Relaxed structures: Au5Pd3Sn8

Biaxial strain was applied to Au5Pd3Sn8 in the (0001) plane. Positive strain is tensile. The atoms and the rest of the lattice relaxed, so that the only stress is the imposed one.

Au5Pd3Sn8 (P-3m1), relaxed in r2SCAN (VASP):
{"group": "P-3m1", "cell": {"a": 4.219, "c": 22.568}, "sites": [["Au", "1a", 0, 0, 0], ["Au", "2c", 0, 0, 0.2479], ["Au", "2c", 0, 0, 0.3765], ["Pd", "1b", 0, 0, 0.5], ["Pd", "2c", 0, 0, 0.124], ["Sn", "2d", "1/3", "2/3", 0.1819], ["Sn", "2d", "1/3", "2/3", 0.4422], ["Sn", "2d", "1/3", "2/3", 0.688], ["Sn", "2d", "1/3", "2/3", 0.934]]}

Au5Pd3Sn8 (P-3m1), -1.5% biaxial strain in the (0001) plane, relaxed in r2SCAN (VASP):
{"group": "P-3m1", "cell": {"a": 4.156, "c": 22.932}, "sites": [["Au", "1a", 0, 0, 0], ["Au", "2c", 0, 0, 0.2477], ["Au", "2c", 0, 0, 0.3765], ["Pd", "1b", 0, 0, 0.5], ["Pd", "2c", 0, 0, 0.124], ["Sn", "2d", "1/3", "2/3", 0.182], ["Sn", "2d", "1/3", "2/3", 0.4419], ["Sn", "2d", "1/3", "2/3", 0.6881], ["Sn", "2d", "1/3", "2/3", 0.9345]]}

Au5Pd3Sn8 (P-3m1), -1.5% biaxial strain in the (0001) plane, relaxed in PBEsol (VASP):
{"group": "P-3m1", "cell": {"a": 4.134, "c": 22.684}, "sites": [["Au", "1a", 0, 0, 0], ["Au", "2c", 0, 0, 0.2477], ["Au", "2c", 0, 0, 0.3764], ["Pd", "1b", 0, 0, 0.5], ["Pd", "2c", 0, 0, 0.124], ["Sn", "2d", "1/3", "2/3", 0.1819], ["Sn", "2d", "1/3", "2/3", 0.442], ["Sn", "2d", "1/3", "2/3", 0.6881], ["Sn", "2d", "1/3", "2/3", 0.9344]]}

Au5Pd3Sn8 (P-3m1), -0.75% biaxial strain in the (0001) plane, relaxed in r2SCAN (VASP):
{"group": "P-3m1", "cell": {"a": 4.187, "c": 22.746}, "sites": [["Au", "1a", 0, 0, 0], ["Au", "2c", 0, 0, 0.2478], ["Au", "2c", 0, 0, 0.3765], ["Pd", "1b", 0, 0, 0.5], ["Pd", "2c", 0, 0, 0.124], ["Sn", "2d", "1/3", "2/3", 0.1819], ["Sn", "2d", "1/3", "2/3", 0.442], ["Sn", "2d", "1/3", "2/3", 0.688], ["Sn", "2d", "1/3", "2/3", 0.9343]]}

Au5Pd3Sn8 (P-3m1), -0.75% biaxial strain in the (0001) plane, relaxed in PBEsol (VASP):
{"group": "P-3m1", "cell": {"a": 4.166, "c": 22.494}, "sites": [["Au", "1a", 0, 0, 0], ["Au", "2c", 0, 0, 0.2479], ["Au", "2c", 0, 0, 0.3764], ["Pd", "1b", 0, 0, 0.5], ["Pd", "2c", 0, 0, 0.1239], ["Sn", "2d", "1/3", "2/3", 0.1818], ["Sn", "2d", "1/3", "2/3", 0.4421], ["Sn", "2d", "1/3", "2/3", 0.688], ["Sn", "2d", "1/3", "2/3", 0.9342]]}

Au5Pd3Sn8 (P-3m1), +0.75% biaxial strain in the (0001) plane, relaxed in r2SCAN (VASP):
{"group": "P-3m1", "cell": {"a": 4.25, "c": 22.405}, "sites": [["Au", "1a", 0, 0, 0], ["Au", "2c", 0, 0, 0.248], ["Au", "2c", 0, 0, 0.3763], ["Pd", "1b", 0, 0, 0.5], ["Pd", "2c", 0, 0, 0.1239], ["Sn", "2d", "1/3", "2/3", 0.1817], ["Sn", "2d", "1/3", "2/3", 0.4424], ["Sn", "2d", "1/3", "2/3", 0.688], ["Sn", "2d", "1/3", "2/3", 0.9337]]}

Au5Pd3Sn8 (P-3m1), +0.75% biaxial strain in the (0001) plane, relaxed in PBEsol (VASP):
{"group": "P-3m1", "cell": {"a": 4.229, "c": 22.152}, "sites": [["Au", "1a", 0, 0, 0], ["Au", "2c", 0, 0, 0.248], ["Au", "2c", 0, 0, 0.3762], ["Pd", "1b", 0, 0, 0.5], ["Pd", "2c", 0, 0, 0.1239], ["Sn", "2d", "1/3", "2/3", 0.1816], ["Sn", "2d", "1/3", "2/3", 0.4424], ["Sn", "2d", "1/3", "2/3", 0.6881], ["Sn", "2d", "1/3", "2/3", 0.9337]]}

Au5Pd3Sn8 (P-3m1), +1.5% biaxial strain in the (0001) plane, relaxed in r2SCAN (VASP):
{"group": "P-3m1", "cell": {"a": 4.282, "c": 22.246}, "sites": [["Au", "1a", 0, 0, 0], ["Au", "2c", 0, 0, 0.2479], ["Au", "2c", 0, 0, 0.3761], ["Pd", "1b", 0, 0, 0.5], ["Pd", "2c", 0, 0, 0.1239], ["Sn", "2d", "1/3", "2/3", 0.1815], ["Sn", "2d", "1/3", "2/3", 0.4425], ["Sn", "2d", "1/3", "2/3", 0.6881], ["Sn", "2d", "1/3", "2/3", 0.9335]]}

Au5Pd3Sn8 (P-3m1), +1.5% biaxial strain in the (0001) plane, relaxed in PBEsol (VASP):
{"group": "P-3m1", "cell": {"a": 4.26, "c": 21.994}, "sites": [["Au", "1a", 0, 0, 0], ["Au", "2c", 0, 0, 0.2479], ["Au", "2c", 0, 0, 0.376], ["Pd", "1b", 0, 0, 0.5], ["Pd", "2c", 0, 0, 0.1237], ["Sn", "2d", "1/3", "2/3", 0.1814], ["Sn", "2d", "1/3", "2/3", 0.4426], ["Sn", "2d", "1/3", "2/3", 0.6882], ["Sn", "2d", "1/3", "2/3", 0.9336]]}

Au5Pd3Sn8 (P-3m1), +1.5% biaxial strain in the (0001) plane, other dimensions held, relaxed in r2SCAN (VASP):
{"group": "P-3m1", "cell": {"a": 4.282, "c": 22.567}, "sites": [["Au", "1a", 0, 0, 0], ["Au", "2c", 0, 0, 0.2479], ["Au", "2c", 0, 0, 0.3764], ["Pd", "1b", 0, 0, 0.5], ["Pd", "2c", 0, 0, 0.1239], ["Sn", "2d", "1/3", "2/3", 0.1815], ["Sn", "2d", "1/3", "2/3", 0.4425], ["Sn", "2d", "1/3", "2/3", 0.688], ["Sn", "2d", "1/3", "2/3", 0.9336]]}

Au5Pd3Sn8 (P-3m1), +1.5% biaxial strain in the (0001) plane, other dimensions held, relaxed in PBEsol (VASP):
{"group": "P-3m1", "cell": {"a": 4.26, "c": 22.319}, "sites": [["Au", "1a", 0, 0, 0], ["Au", "2c", 0, 0, 0.2479], ["Au", "2c", 0, 0, 0.3762], ["Pd", "1b", 0, 0, 0.5], ["Pd", "2c", 0, 0, 0.1239], ["Sn", "2d", "1/3", "2/3", 0.1814], ["Sn", "2d", "1/3", "2/3", 0.4425], ["Sn", "2d", "1/3", "2/3", 0.6881], ["Sn", "2d", "1/3", "2/3", 0.9337]]}
